Relaxed structures from a DFT study of interstitial Au in Si2ON2 (Cmc21)

They can include metastable forms and reference structures, such as a clean host or a free molecule. Learned potentials proposed many of the starting structures, and made any amorphous part.

A periodic cell (AuN32O16Si32, charge +2, atomic moments summing to 0.8 μB), relaxed in r2SCAN:
81
Lattice="8.8846 -5.5009 0 -8.8846 -5.5009 0 0 -5.5009 -9.712" pbc="T T T"
O 0.041 -15.379 -9.477
O -0.012 -9.798 -9.456
O -4.462 -12.634 -9.413
O 4.39 -12.53 -9.445
Au -0.176 -13.119 -9.316
N 2.503 -14.472 -8.962
N -2.329 -14.338 -8.961
N 1.75 -11.795 -8.98
N -6.945 -11.745 -8.956
N -1.886 -11.662 -8.951
N 2.516 -9.004 -8.966
N -2.549 -8.901 -8.957
N 6.904 -11.653 -8.949
Si -6.033 -9.11 -7.27
Si 2.912 -9.096 -7.293
Si -2.909 -9.018 -7.271
Si 6.074 -9.035 -7.262
Si 1.565 -6.368 -7.277
Si -1.573 -6.304 -7.272
Si 1.566 -11.831 -7.209
Si -1.599 -11.745 -7.189
O 4.507 -9.4 -7.16
O -0.013 -6.687 -7.063
O -4.462 -9.399 -7.03
O -0.023 -12.039 -6.895
N 2.467 -13.102 -6.526
N -2.514 -13.017 -6.522
N -6.962 -10.349 -6.536
N 2.022 -10.34 -6.522
N 7.003 -10.267 -6.536
N -1.973 -10.239 -6.515
N 2.514 -7.599 -6.538
N -2.544 -7.508 -6.532
Si 1.584 -10.183 -4.853
Si -2.894 -7.374 -4.854
Si 2.871 -7.44 -4.86
Si 1.569 -4.691 -4.856
Si -1.565 -10.113 -4.842
Si -6.026 -7.444 -4.846
Si 6.002 -7.377 -4.837
Si -1.556 -4.625 -4.848
O 0.016 -9.815 -4.643
O -4.466 -7.077 -4.602
O 4.431 -7.074 -4.599
O 0.013 -4.329 -4.576
N 1.91 -11.712 -4.111
N -1.949 -11.633 -4.104
N -6.365 -8.967 -4.107
N 2.523 -8.956 -4.107
N -2.491 -8.877 -4.095
N 6.393 -8.888 -4.101
N 1.919 -6.214 -4.116
N -1.968 -6.13 -4.111
Si 1.559 -6.355 -2.454
Si -1.596 -6.284 -2.454
Si -2.884 -9.051 -2.441
Si 2.876 -9.109 -2.441
Si -7.325 -6.365 -2.439
Si 7.307 -6.308 -2.438
Si 2.872 -3.612 -2.435
Si -2.881 -3.54 -2.436
O -0.016 -12.15 -2.158
O -4.438 -9.412 -2.154
O 4.446 -9.392 -2.159
O -0.028 -6.661 -2.182
N 1.973 -10.364 -1.682
N -1.934 -10.281 -1.685
N -6.402 -7.608 -1.675
N 2.455 -7.608 -1.674
N -2.536 -7.519 -1.685
N 6.354 -7.527 -1.671
N 1.941 -4.859 -1.675
N -1.944 -4.781 -1.673
Si 2.863 -7.468 -0.021
Si -2.921 -7.377 -0.035
Si -7.238 -4.753 -0.017
Si 1.538 -4.673 -0.024
Si 7.321 -4.712 -0.035
Si -1.58 -4.573 -0.021
Si 2.849 -1.982 -0.008
Si -2.92 -1.883 -0.006

A periodic cell (AuN32O16Si32, charge -1), relaxed in r2SCAN:
81
Lattice="8.8846 -5.5009 0 -8.8846 -5.5009 0 0 -5.5009 -9.712" pbc="T T T"
Si -2.892 -12.896 -9.71
Si -7.289 -10.158 -9.699
Si -1.548 -10.181 -9.678
Si 1.551 -10.177 -9.681
Si 7.3 -10.162 -9.697
Si -2.837 -7.422 -9.701
Si 2.848 -7.42 -9.702
O 4.481 -12.637 -9.456
O 0.005 -15.463 -9.42
O -4.471 -12.643 -9.448
O 0.002 -9.831 -9.302
N -2.474 -14.4 -8.942
N 2.485 -14.395 -8.945
N -6.909 -11.658 -8.938
N 6.922 -11.663 -8.936
N -2.134 -11.592 -8.866
N 2.14 -11.588 -8.869
N -2.46 -8.909 -8.936
N 2.463 -8.905 -8.938
Si -1.595 -11.775 -7.256
Si 1.601 -11.77 -7.258
Si -6.03 -9.043 -7.271
Si -2.869 -9.049 -7.272
Si 2.876 -9.047 -7.275
Si 6.038 -9.05 -7.27
Si -1.574 -6.311 -7.268
Si 1.585 -6.308 -7.271
O 0.004 -12.044 -7.091
O 4.457 -9.353 -7.047
O -4.451 -9.347 -7.044
O 0.006 -6.636 -7.043
N -2.428 -13.064 -6.497
N 2.437 -13.057 -6.499
N -6.927 -10.3 -6.524
N -1.962 -10.281 -6.481
N 1.965 -10.276 -6.483
N 6.934 -10.305 -6.52
N -2.501 -7.544 -6.505
N 2.516 -7.538 -6.508
Si -1.571 -10.116 -4.82
Si 1.578 -10.112 -4.822
Si -6.084 -7.407 -4.833
Si -2.926 -7.388 -4.835
Si 2.939 -7.384 -4.839
Si 6.097 -7.412 -4.83
Si -1.583 -4.696 -4.838
Si 1.595 -4.689 -4.842
O 0.004 -9.776 -4.59
O -4.511 -7.129 -4.633
O 4.524 -7.133 -4.629
O 0.006 -4.443 -4.648
N -1.907 -11.642 -4.075
N 1.92 -11.637 -4.077
N -6.475 -8.889 -4.072
N -2.534 -8.904 -4.079
N 2.54 -8.898 -4.081
N 6.486 -8.895 -4.07
N -2.139 -6.106 -4.059
N 2.155 -6.099 -4.064
O 0.009 -6.708 -3.005
Si -2.947 -9.058 -2.416
Si 2.956 -9.054 -2.419
Si -1.507 -6.379 -2.424
Si 1.524 -6.37 -2.431
Si -7.303 -6.283 -2.402
Si 7.315 -6.288 -2.4
Si -2.784 -3.591 -2.412
Si 2.795 -3.587 -2.413
O 4.522 -9.438 -2.187
O 4.371 -3.945 -2.189
O 0.007 -12.064 -2.124
N -1.987 -10.285 -1.651
N 1.995 -10.279 -1.654
N -6.414 -7.557 -1.661
N 6.431 -7.564 -1.659
N -2.637 -7.524 -1.702
N 2.642 -7.52 -1.705
N -1.833 -4.822 -1.655
N 1.838 -4.815 -1.659
Au 0.003 -7.324 -0.437
Si 2.901 -7.39 -0.001

A periodic cell (AuN32O16Si32, charge -1), relaxed in r2SCAN:
81
Lattice="8.8846 -5.5009 0 -8.8846 -5.5009 0 0 -5.5009 -9.712" pbc="T T T"
Si -2.88 -12.967 -9.689
Si -7.348 -10.187 -9.7
Si -1.565 -10.195 -9.7
Si 1.563 -10.214 -9.689
Si 7.291 -10.225 -9.691
Si 2.857 -7.457 -9.69
O 4.429 -12.614 -9.501
O -0.031 -15.392 -9.391
O -4.453 -12.676 -9.393
O 0 -9.886 -9.386
N -6.948 -11.707 -8.952
N -1.956 -11.718 -8.953
N -2.513 -14.478 -8.943
N 2.492 -14.472 -8.945
N 1.953 -11.712 -8.934
N 6.907 -11.724 -8.937
N -2.528 -8.984 -8.947
N 2.482 -8.965 -8.942
Si -1.591 -11.869 -7.279
Si 1.557 -11.862 -7.28
Si -6.033 -9.118 -7.28
Si -2.885 -9.127 -7.282
Si 2.854 -9.111 -7.271
Si 6.001 -9.12 -7.272
Si -1.587 -6.371 -7.282
Si 1.563 -6.361 -7.28
O -0.017 -12.178 -7.039
O -4.46 -9.433 -7.021
O 4.427 -9.432 -7.026
O -0.01 -6.679 -7.045
N -2.496 -13.117 -6.52
N 2.445 -13.123 -6.528
N -6.948 -10.361 -6.514
N -1.972 -10.37 -6.514
N 1.938 -10.357 -6.523
N 6.915 -10.368 -6.525
N -2.472 -7.633 -6.53
N 2.471 -7.605 -6.52
Si -6.054 -7.482 -4.869
Si -2.861 -7.491 -4.871
Si -1.608 -4.712 -4.851
Si -1.577 -10.228 -4.843
Si 1.575 -10.2 -4.85
Si 2.859 -7.452 -4.843
Si 6.001 -7.462 -4.842
Si 1.545 -4.719 -4.842
O -4.456 -7.256 -4.74
O 4.431 -7.08 -4.674
O -0.005 -9.889 -4.621
O -0.029 -4.392 -4.622
N -1.946 -11.731 -4.083
N 1.926 -11.729 -4.122
N -6.434 -8.97 -4.08
N -2.487 -8.981 -4.082
N 2.495 -8.961 -4.099
N 6.355 -8.974 -4.105
N -1.953 -6.241 -4.122
N 1.927 -6.218 -4.081
Au -4.45 -5.675 -2.484
Si -2.873 -9.137 -2.414
Si 2.913 -9.123 -2.412
Si 1.512 -6.379 -2.408
Si 7.343 -6.394 -2.407
Si -7.284 -6.33 -2.427
Si -1.629 -6.34 -2.427
Si -2.954 -3.644 -2.417
Si 2.842 -3.627 -2.414
O 0.038 -12.161 -2.212
O -4.459 -9.449 -2.2
O -0.063 -6.661 -2.222
O 4.425 -8.544 -2.093
N -1.949 -10.372 -1.655
N 1.845 -10.303 -1.66
N -6.401 -7.611 -1.652
N 1.911 -4.856 -1.654
N -1.873 -4.813 -1.659
N 6.58 -7.664 -1.612
N -2.503 -7.625 -1.649
N 2.275 -7.647 -1.61
Si 2.845 -7.461 -0.021
Si -2.874 -1.971 -0.023

A periodic cell (AuN32O16Si32, charge -2, atomic moments summing to 0.5 μB), relaxed in r2SCAN:
81
Lattice="8.8846 -5.5009 0 -8.8846 -5.5009 0 0 -5.5009 -9.712" pbc="T T T"
Si 2.896 -12.94 -9.7
Si -1.544 -10.158 -9.704
Si 1.57 -10.222 -9.68
Si 2.91 -7.477 -9.685
Si -7.237 -10.231 -9.643
O -4.419 -12.651 -9.481
O 4.469 -12.635 -9.449
O 0.017 -9.86 -9.335
O 0.1 -15.762 -9.159
N 6.911 -11.583 -8.997
N -2.448 -8.877 -8.968
N 2.536 -14.451 -8.924
N -2.572 -14.425 -8.934
N -6.791 -11.721 -8.889
N 2.078 -11.663 -8.875
N -2.079 -11.592 -8.914
N 2.506 -8.966 -8.917
Si -1.608 -11.778 -7.284
Si 1.57 -11.829 -7.261
Si 5.995 -9.054 -7.277
Si -2.853 -9.022 -7.303
Si 1.591 -6.354 -7.258
Si -1.561 -6.268 -7.35
Si -6.016 -9.092 -7.246
Si 2.861 -9.095 -7.237
O -0.025 -12.092 -7.076
O 0.003 -6.663 -7.058
O 4.434 -9.388 -6.95
O -4.426 -9.347 -7.024
N 6.954 -10.276 -6.552
N -2.502 -7.506 -6.558
N 2.403 -13.111 -6.49
N -2.488 -13.04 -6.522
N -6.894 -10.359 -6.489
N -1.944 -10.266 -6.521
N 1.948 -10.34 -6.474
N 2.474 -7.601 -6.462
Si -1.576 -10.114 -4.852
Si -2.94 -7.372 -4.895
Si -1.591 -4.672 -4.875
Si 1.572 -10.163 -4.809
Si -6.104 -7.451 -4.83
Si 2.896 -7.423 -4.793
Si 6.062 -7.398 -4.848
Si 1.589 -4.746 -4.81
O -4.53 -7.157 -4.674
O 0 -4.447 -4.662
O 0.001 -9.809 -4.596
O 4.487 -7.152 -4.614
N 1.913 -11.683 -4.058
N -1.934 -11.63 -4.101
N 2.527 -8.955 -4.056
N -6.474 -8.931 -4.063
N -2.522 -8.879 -4.13
N 6.485 -8.874 -4.09
N -2.21 -6.063 -4.111
N 2.104 -6.155 -4.007
O -0.07 -6.687 -3.056
Si -2.92 -9.052 -2.458
Si -1.579 -6.348 -2.498
Si 2.945 -9.1 -2.394
Si -7.306 -6.337 -2.377
Si 7.305 -6.273 -2.415
Si -2.796 -3.573 -2.429
Si 2.818 -3.625 -2.411
Si 1.426 -6.422 -2.331
O -0.006 -12.117 -2.151
O -4.482 -9.46 -2.23
O -4.362 -3.974 -2.201
N -2.672 -7.496 -1.757
N -1.945 -10.261 -1.701
N 2.637 -7.576 -1.686
N 6.395 -7.542 -1.686
N -1.83 -4.805 -1.682
N 1.998 -10.34 -1.618
N -6.402 -7.603 -1.641
N 1.877 -4.837 -1.644
Au -0.088 -7.697 -0.601
Si -1.426 -9.965 -0.034
Si -2.832 -7.418 -0.026
Si -2.834 -1.853 -0.004

A periodic cell (AuN32O16Si32, charge -3), relaxed in r2SCAN:
81
Lattice="8.8846 -5.5009 0 -8.8846 -5.5009 0 0 -5.5009 -9.712" pbc="T T T"
Si -7.315 -10.224 -9.705
Si 7.286 -10.221 -9.705
Si -2.872 -7.494 -9.696
Si 2.843 -7.497 -9.697
O -0.014 -15.444 -9.487
O -4.46 -12.687 -9.496
O 4.429 -12.688 -9.495
N -2.488 -14.465 -8.967
N 2.46 -14.469 -8.967
N -1.941 -11.728 -8.977
N 1.91 -11.734 -8.979
N -6.936 -11.731 -8.949
N 6.904 -11.727 -8.948
N -2.455 -8.985 -8.936
N 2.43 -8.99 -8.937
O -0.016 -10.899 -7.503
Si -1.401 -11.839 -7.29
Si 1.368 -11.842 -7.292
Si -2.875 -9.152 -7.266
Si 2.847 -9.156 -7.267
Si -6.033 -9.092 -7.28
Si 6.006 -9.088 -7.28
Si -1.61 -6.346 -7.261
Si 1.579 -6.349 -7.262
O -4.459 -9.424 -7.136
O 4.432 -9.424 -7.135
O -0.016 -6.639 -7.049
N -2.654 -13.03 -6.579
N 2.624 -13.035 -6.58
N -6.891 -10.375 -6.515
N 6.864 -10.37 -6.515
N -2.494 -7.628 -6.526
N 2.461 -7.632 -6.527
N -2.15 -10.43 -6.433
N 2.121 -10.435 -6.434
Au -0.013 -13.713 -6.227
Si -1.615 -10.222 -4.855
Si 1.589 -10.227 -4.855
Si -5.989 -7.445 -4.889
Si -2.835 -7.418 -4.851
Si 2.806 -7.422 -4.852
Si 5.96 -7.44 -4.887
Si -1.34 -4.546 -4.835
Si 1.311 -4.549 -4.835
O -0.013 -9.956 -4.66
O -4.416 -7.149 -4.569
O 4.386 -7.144 -4.569
N -2.007 -11.713 -4.071
N 1.976 -11.72 -4.072
N -6.401 -8.939 -4.112
N -2.449 -8.933 -4.081
N 2.425 -8.938 -4.082
N 6.374 -8.933 -4.112
N -1.913 -6.174 -4.147
N 1.879 -6.181 -4.149
O -0.015 -4.607 -3.75
Si -1.557 -6.33 -2.476
Si 1.526 -6.335 -2.477
Si -2.894 -3.615 -2.459
Si 2.865 -3.619 -2.458
Si -2.854 -9.086 -2.431
Si 2.826 -9.091 -2.432
Si -7.314 -6.376 -2.424
Si 7.283 -6.372 -2.423
O -0.016 -12.164 -2.192
O -4.432 -9.396 -2.217
O 4.404 -9.397 -2.217
O -0.016 -6.734 -2.1
N -1.973 -10.361 -1.664
N 1.945 -10.367 -1.664
N -6.422 -7.627 -1.656
N -2.49 -7.589 -1.686
N 2.459 -7.594 -1.687
N 6.389 -7.623 -1.656
N -2.065 -4.885 -1.677
N 2.037 -4.892 -1.678
O -0.013 -4.295 -0.122
Si 2.832 -7.454 -0.01
Si -2.862 -7.449 -0.009
Si -1.571 -4.729 -0.034
Si 1.543 -4.733 -0.035

A periodic cell (AuN32O16Si32, charge -3), relaxed in r2SCAN:
81
Lattice="8.8846 -5.5009 0 -8.8846 -5.5009 0 0 -5.5009 -9.712" pbc="T T T"
Si -2.942 -12.894 -9.684
Si -1.581 -10.22 -9.674
Si 1.579 -10.235 -9.701
Si -2.802 -7.399 -9.696
Si 7.417 -10.072 -9.637
O 4.492 -12.591 -9.518
O -4.531 -12.52 -9.512
O 0.003 -9.877 -9.488
N 2.593 -14.476 -9.006
N -7.04 -11.686 -8.971
N 1.979 -11.702 -8.955
N 6.16 -8.963 -9.005
N -2.467 -8.924 -8.951
N 2.472 -8.942 -8.974
N -1.993 -11.689 -8.924
N 7.014 -11.661 -8.939
Au -0.115 -14.114 -7.971
Si -6.008 -9.062 -7.301
Si -2.824 -9.108 -7.276
Si 2.801 -9.12 -7.291
Si 5.968 -9.042 -7.282
Si -1.587 -6.292 -7.261
Si 1.544 -6.311 -7.285
Si -1.238 -11.933 -7.198
Si 1.192 -11.936 -7.227
O -4.421 -9.349 -7.041
O 4.381 -9.343 -7.001
O -0.017 -6.589 -6.928
N 2.436 -13.079 -6.553
N 1.852 -10.34 -6.575
N -2.497 -13.05 -6.52
N -6.827 -10.365 -6.509
N 6.748 -10.367 -6.464
N -1.888 -10.324 -6.544
N -2.467 -7.582 -6.523
N 2.439 -7.587 -6.549
O -0.025 -11.939 -5.921
Si -1.522 -10.196 -4.872
Si 1.511 -10.214 -4.899
Si -2.873 -7.457 -4.859
Si 2.858 -7.462 -4.887
Si -6.052 -7.438 -4.902
Si 6.034 -7.402 -4.861
Si -1.618 -4.692 -4.855
Si 1.575 -4.71 -4.876
O -4.462 -7.178 -4.657
O -0.016 -4.452 -4.687
O 4.433 -7.153 -4.636
O 0.003 -9.74 -4.47
N 2.011 -11.673 -4.107
N -2.033 -11.635 -4.051
N 2.505 -8.971 -4.136
N -6.463 -8.935 -4.107
N -2.487 -8.945 -4.091
N 6.468 -8.895 -4.077
N -2.001 -6.186 -4.073
N 1.956 -6.212 -4.103
Si 2.942 -9.098 -2.474
Si -7.274 -6.31 -2.461
Si -2.907 -9.093 -2.417
Si -1.599 -6.353 -2.41
Si 1.567 -6.375 -2.434
Si 7.297 -6.252 -2.402
Si 2.802 -3.591 -2.443
Si -2.772 -3.545 -2.413
O 0.013 -12.034 -2.284
O -4.505 -9.359 -2.253
O 4.53 -9.304 -2.242
O -0.015 -6.691 -2.221
N 2.22 -10.415 -1.683
N -6.486 -7.617 -1.67
N -2.544 -7.568 -1.658
N 2.505 -7.606 -1.688
N 1.926 -4.86 -1.686
N -1.926 -4.834 -1.658
N -2.107 -10.342 -1.598
N 6.505 -7.574 -1.636
O 0.067 -9.894 -0.59
Si -7.286 -4.662 -0.084
Si 2.899 -7.413 0
Si 2.797 -1.925 -0.01

A periodic cell (AuN64O32Si64, charge +1), relaxed in r2SCAN:
161
Lattice="-8.8846 0 9.712 8.8846 0 9.712 -8.8846 11.0019 0" pbc="T T T"
N -6.384 7.563 0.753
Si -2.882 1.912 2.442
Si -6.021 7.42 2.427
Si -7.313 10.168 2.435
Si -1.583 4.686 2.479
O -4.45 7.095 2.676
O -8.885 9.848 2.672
N -1.94 0.681 3.182
N 1.94 0.681 3.182
N -2.504 3.429 3.185
N -6.949 6.185 3.181
N -6.386 8.931 3.183
Si -6.008 3.576 4.847
Si -1.57 0.827 4.86
Si 1.571 0.827 4.86
Si -2.869 3.575 4.868
Si -7.312 6.335 4.851
Si -1.574 6.336 4.868
Si -11.754 9.081 4.856
Si -6.015 9.081 4.856
O 0 1.157 5.1
O -4.439 3.9 5.104
O -8.884 6.647 5.109
O -4.445 9.409 5.105
N -6.387 2.069 5.607
N -2.5 2.065 5.615
N 2.5 2.065 5.615
N -6.924 4.825 5.6
N -1.94 4.818 5.611
N -6.386 7.571 5.611
N -2.503 7.574 5.614
N -10.825 10.319 5.61
N -6.944 10.319 5.61
Si -6.008 1.916 7.271
Si -2.866 1.918 7.29
Si 2.866 1.918 7.29
Si -7.291 4.68 7.258
Si -1.57 4.672 7.286
Si 1.57 4.672 7.287
Si -11.756 7.426 7.281
Si -6.013 7.426 7.281
Si -2.873 7.418 7.286
Si -10.454 10.172 7.284
Si -7.315 10.172 7.284
Si -1.572 10.165 7.279
O -4.442 1.596 7.535
O 4.442 1.596 7.535
O -8.885 4.339 7.456
O 0 4.343 7.532
O -4.446 7.09 7.534
O -8.885 9.841 7.531
N -6.94 0.681 8.036
N -1.94 0.678 8.041
N 1.941 0.678 8.041
N -6.379 3.434 8.035
N -2.503 3.432 8.04
N 2.502 3.432 8.04
N -10.822 6.179 8.043
N -6.946 6.179 8.043
N -1.943 6.181 8.04
N 1.943 6.181 8.039
N -11.38 8.928 8.04
N -6.388 8.929 8.041
N -2.502 8.931 8.037
Si -7.276 0.796 9.708
Si -1.571 0.823 9.714
Si 1.571 0.823 9.714
Si 7.276 0.796 9.708
Si -5.983 3.563 9.706
Si -2.857 3.579 9.715
Si 2.857 3.579 9.715
Si 5.983 3.563 9.705
Si -1.569 6.326 9.712
Si 1.569 6.326 9.712
Si -10.458 6.353 9.711
Si -7.311 6.353 9.711
Si -14.896 9.064 9.709
Si -11.759 9.083 9.71
Si -6.01 9.082 9.711
Si -2.873 9.064 9.709
Au -8.885 3.455 9.841
O -8.885 1.139 9.959
O 0 1.149 9.964
O -4.434 3.923 9.971
O 4.435 3.923 9.97
O -8.884 6.669 9.969
O 0 6.66 9.957
O -13.329 9.406 9.96
O -4.439 9.405 9.96
N -6.364 2.052 10.466
N -2.503 2.064 10.465
N 2.504 2.064 10.465
N 6.364 2.052 10.467
N -10.791 4.796 10.471
N -6.978 4.796 10.471
N -1.933 4.816 10.467
N 1.933 4.816 10.467
N -11.401 7.561 10.469
N -6.369 7.561 10.469
N -2.501 7.563 10.466
N -15.83 10.303 10.468
N -10.827 10.314 10.469
N -6.942 10.314 10.469
N -1.94 10.303 10.468
Si -2.862 1.92 12.14
Si 2.863 1.92 12.14
Si -1.568 4.673 12.141
Si 1.568 4.673 12.141
Si -11.769 7.432 12.147
Si -6 7.432 12.147
Si -2.863 7.42 12.139
Si -10.454 10.171 12.142
Si -7.315 10.171 12.142
Si -1.572 10.168 12.146
Si -6.003 1.912 12.154
Si -7.301 4.685 12.191
O -4.435 1.591 12.392
O 4.435 1.592 12.392
O 0 4.341 12.394
O -4.435 7.095 12.388
O -8.885 9.837 12.388
O -8.885 4.4 12.473
N -1.934 0.682 12.893
N 1.934 0.682 12.893
N -6.38 3.429 12.898
N -2.502 3.433 12.89
N 2.502 3.434 12.89
N -10.844 6.194 12.904
N -6.925 6.193 12.904
N -1.936 6.184 12.893
N -11.391 8.936 12.895
N -6.378 8.936 12.896
N -2.498 8.931 12.895
Si -1.569 0.827 14.565
Si 1.569 0.827 14.566
Si -6.015 3.575 14.581
Si -2.876 3.576 14.558
Si -7.31 6.335 14.58
Si -1.572 6.335 14.563
Si -11.759 9.083 14.57
Si -6.01 9.083 14.57
O 0 1.155 14.822
O -4.445 3.9 14.817
O -8.884 6.66 14.811
O -4.439 9.408 14.817
N -2.498 2.069 15.319
N -6.945 4.818 15.323
N -1.961 4.825 15.312
N -6.381 7.574 15.326
N -2.499 7.571 15.323
N -10.828 10.32 15.323
N -6.941 10.32 15.323
Si -2.877 1.916 16.984
Si -1.593 4.681 16.97
Si -6.011 7.418 16.998
Si -7.313 10.165 16.991
O -4.439 7.09 17.246
O -8.885 9.851 17.247
N -1.945 0.68 17.748
N -2.506 3.434 17.746
N -6.382 8.931 17.749

A periodic cell (AuN64O32Si64, charge -1), relaxed in r2SCAN:
161
Lattice="-8.8846 0 9.712 8.8846 0 9.712 -8.8846 11.0019 0" pbc="T T T"
N -6.39 7.559 0.75
Si -2.865 1.935 2.431
Si -6.03 7.419 2.425
Si -7.304 10.17 2.422
O -8.885 9.862 2.638
O -4.464 7.114 2.655
N -1.961 0.669 3.18
N 1.961 0.669 3.181
N -2.533 3.437 3.199
N -6.953 6.178 3.184
N -6.405 8.922 3.187
Si -1.576 0.832 4.848
Si 1.576 0.832 4.849
Si -1.541 6.326 4.82
Si -6.015 3.578 4.861
Si -2.875 3.591 4.861
Si -7.314 6.324 4.86
Si -11.749 9.075 4.855
Si -6.019 9.075 4.856
O 0 1.146 5.089
O -4.451 3.901 5.137
O -8.884 6.655 5.108
O -4.448 9.402 5.095
N -6.388 2.064 5.607
N -2.494 2.071 5.612
N 2.494 2.071 5.612
N -6.948 4.815 5.615
N -1.946 4.829 5.615
N -6.388 7.565 5.611
N -2.508 7.558 5.597
N -10.827 10.321 5.605
N -6.943 10.321 5.606
Si -6.002 1.927 7.278
Si -2.858 1.927 7.281
Si 2.858 1.927 7.281
Si -7.313 4.675 7.293
Si -1.57 4.678 7.275
Si 1.57 4.678 7.275
Si -11.751 7.42 7.286
Si -6.018 7.42 7.286
Si -2.87 7.41 7.264
Si -10.457 10.174 7.277
Si -7.313 10.174 7.277
Si -1.578 10.155 7.26
O -4.431 1.606 7.525
O 4.431 1.606 7.526
O -8.885 4.342 7.531
O 0 4.354 7.536
O -4.445 7.095 7.526
O -8.885 9.846 7.522
N -6.9 0.656 8.011
N -1.938 0.68 8.035
N 1.938 0.681 8.036
N -6.387 3.43 8.043
N -2.485 3.431 8.038
N 2.486 3.431 8.038
N -10.822 6.186 8.042
N -6.948 6.186 8.043
N -1.947 6.179 8.039
N 1.948 6.179 8.04
N -11.38 8.935 8.031
N -6.389 8.935 8.032
N -2.497 8.918 8.028
Si -7.262 0.773 9.675
Si -1.57 0.828 9.709
Si 1.57 0.829 9.709
Si 7.262 0.773 9.675
Si -11.758 3.596 9.723
Si -6.011 3.597 9.724
Si -2.859 3.572 9.707
Si 2.86 3.573 9.708
Si -10.47 6.325 9.731
Si -7.299 6.325 9.731
Si -1.571 6.32 9.707
Si 1.572 6.32 9.707
Si -14.885 9.055 9.698
Si -11.744 9.079 9.707
Si -6.025 9.079 9.707
Si -2.884 9.055 9.698
O -8.884 0.938 9.814
O -4.429 3.883 9.947
O 4.429 3.884 9.948
O -13.319 9.398 9.937
O -4.45 9.398 9.937
O 0 1.159 9.953
O -8.884 6.619 9.969
O 0 6.648 9.956
N -6.363 2.04 10.44
N 6.363 2.04 10.44
N -2.49 2.067 10.467
N 2.49 2.067 10.468
N -1.937 4.812 10.468
N 1.937 4.812 10.469
N -10.912 4.87 10.502
N -6.856 4.87 10.503
N -11.38 7.586 10.465
N -6.39 7.586 10.465
N -2.495 7.559 10.461
N -15.786 10.297 10.469
N -10.824 10.324 10.461
N -6.945 10.324 10.461
N -1.983 10.297 10.468
Au -8.885 2.96 11.142
Si -6.019 1.934 12.143
Si -2.873 1.919 12.137
Si 2.873 1.919 12.138
Si -1.571 4.666 12.142
Si 1.571 4.666 12.143
Si -11.765 7.402 12.136
Si -6.004 7.402 12.136
Si -2.854 7.419 12.136
Si -10.461 10.165 12.137
Si -7.309 10.165 12.137
Si -1.581 10.17 12.134
Si -10.316 4.604 12.189
Si -7.453 4.604 12.189
O -4.443 1.589 12.372
O 4.443 1.589 12.372
O 0 4.331 12.389
O -4.421 7.113 12.367
O -8.885 9.846 12.381
N -1.942 0.68 12.889
N 1.942 0.68 12.889
N -6.351 3.437 12.912
N -2.505 3.43 12.897
N 2.505 3.43 12.897
N -10.885 6.17 12.891
N -6.883 6.17 12.891
N -1.931 6.178 12.895
N -11.396 8.931 12.881
N -6.373 8.931 12.882
N -2.479 8.922 12.899
O -8.885 4.814 13.074
Si -7.343 6.326 14.533
Si -1.574 0.82 14.562
Si 1.574 0.82 14.562
Si -6.01 3.591 14.573
Si -2.869 3.578 14.572
Si -1.57 6.324 14.571
Si -11.76 9.061 14.554
Si -6.009 9.061 14.554
O 0 1.144 14.811
O -4.434 3.901 14.849
O -4.436 9.402 14.806
O -8.884 6.757 14.884
N -2.497 2.064 15.319
N -6.937 4.829 15.328
N -1.936 4.815 15.326
N -6.377 7.558 15.309
N -2.497 7.565 15.323
N -10.831 10.308 15.303
N -6.938 10.308 15.303
Si -2.883 1.926 16.99
Si -1.572 4.674 17.005
Si -6.014 7.411 16.976
Si -7.306 10.155 16.972
O -4.439 7.095 17.238
O -8.885 9.853 17.217
N -1.985 0.656 17.723
N -6.387 8.919 17.74
N -2.499 3.43 17.755
